Relaxed structures: Hf3Rh3Si2Ge

In Hf3Rh3Si2Ge, one Si atom in 6 (next to 3 Hf and 6 Rh) was replaced by Ga or As. All runs used one cell of 27 atoms, in which the atoms and the lattice relaxed.

Hf3Rh3Si2Ge (P3), relaxed in PBEsol (VASP):
{"group": "P3", "cell": {"a": 6.482, "c": 3.844}, "sites": [["Ge", "1c", "2/3", "1/3", 0.0002], ["Hf", "3d", 0.0051, 0.4255, 0.5003], ["Rh", "3d", 0.0093, 0.7595, 0.9997], ["Si", "1a", 0, 0, 0.4996], ["Si", "1b", "1/3", "2/3", 0.0003]]}

Ga substituting for Si (next to 3 Hf and 6 Rh) in Hf3Rh3Si2Ge (P3), 1 in 6, relaxed in PBEsol (VASP):
{"group": "R3", "cell": {"a": 11.249, "c": 11.56}, "sites": [["Ga", "3a", 0, 0, 0.8331], ["Ge", "9b", 0.0001, 0.6672, 0.3334], ["Hf", "9b", 0.1887, 0.3823, 0.8327], ["Hf", "9b", 0.1893, 0.3844, 0.5005], ["Hf", "9b", 0.1896, 0.3845, 0.1671], ["Rh", "9b", 0.0771, 0.1635, 0.3333], ["Rh", "9b", 0.0777, 0.1654, 0.661], ["Rh", "9b", 0.0779, 0.165, 0.0052], ["Si", "3a", 0, 0, 0.1683], ["Si", "3a", 0, 0, 0.4983], ["Si", "9b", 0.0007, 0.3339, 0.0001]]}

As substituting for Si (next to 3 Hf and 6 Rh) in Hf3Rh3Si2Ge (P3), 1 in 6, relaxed in PBEsol (VASP):
{"group": "R3", "cell": {"a": 11.222, "c": 11.614}, "sites": [["As", "3a", 0, 0, 0.8328], ["Ge", "9b", 0.0012, 0.6674, 0.3333], ["Hf", "9b", 0.1897, 0.3845, 0.1654], ["Hf", "9b", 0.1899, 0.385, 0.8335], ["Hf", "9b", 0.1902, 0.3858, 0.5008], ["Rh", "9b", 0.077, 0.1631, 0.3336], ["Rh", "9b", 0.0774, 0.1653, 0.6615], ["Rh", "9b", 0.0782, 0.166, 0.0053], ["Si", "3a", 0, 0, 0.1694], ["Si", "3a", 0, 0, 0.4978], ["Si", "9b", 0.001, 0.3335, 0.3332]]}
